CaMg2Hf9C3 (P-3m1)

CaMg2Hf9C3 was derived from MgTi3N (Pm-3m) by replacing Ti by Hf, then replacing 33.3% of the Mg by Ca in an ordered pattern, then replacing N by C.

How was it computed?
The geometry is from r2SCAN (VASP, 520 eV cutoff) under symmetry constraints. Values from PBEsol (VASP) and the machine-learned potential MACE-MPA-0 follow a separate relaxation.

Computing times, on virtual CPUs of a shared Intel Xeon server
Method | k-points | One run
r2SCAN (VASP) | 6×6×4 | 2.7 min on 6 CPUs
PBEsol (VASP) | 6×6×4 | 3.3 min on 2 CPUs
v2-sregTM (VASP) | 6×6×4 | 5.8 min on 2 CPUs
MACE-MPA-0 | n/a | under 1 s on 1 CPU
One run is the wall time to compute the 15-atom cell from scratch, at fixed geometry with those k-points, plus any analysis of its bands, orbitals and charges, which differs between methods.

The formation energy's elemental references include diamond-cubic C. The density of states is a broadened average over interpolated bands, and can be 20% or more from the value at the Fermi level itself. The k-mesh alone can make changes of about 3% in the density of states, so its trend here is hardly resolved.

What does the calculation predict?
Property | r2SCAN | PBEsol | MACE-MPA-0
Formation energy (eV/atom) | −0.249 | −0.212 | −0.217
Volume per atom (Å³) | 19.04 | 18.64 | 18.98
Bulk modulus (GPa) | n/a | n/a | 131
Density of states within 0.4 eV of E_F (states/eV per atom) | 0.58 | 0.68 | n/a

It has no band gap in r2SCAN, and the states at the Fermi level are mainly Hf d.

What is known of its stability?
At 0 K, MACE-MPA-0 finds no imaginary vibration in a supercell of 60 atoms.

Where are the atoms?
The crystal is trigonal (P-3m1). Its primitive cell in extended XYZ format, in Å:
15
Lattice="4.569 0 4.569 0 4.569 4.569 -4.5594 -4.5594 4.5594" pbc="T T T"
C -2.267 -2.267 6.836
C 2.277 2.277 6.861
C -2.28 -2.28 2.28
Ca 0 0 0
Mg 0.019 0.019 4.55
Mg -0.01 -0.01 9.147
Hf 0 2.284 2.284
Hf 0.002 2.246 6.892
Hf 0.008 -2.236 6.805
Hf 2.284 0 2.284
Hf 2.246 0.002 6.892
Hf -2.236 0.008 6.805
Hf -2.236 -2.236 4.561
Hf 2.284 2.284 4.569
Hf 2.246 2.246 9.136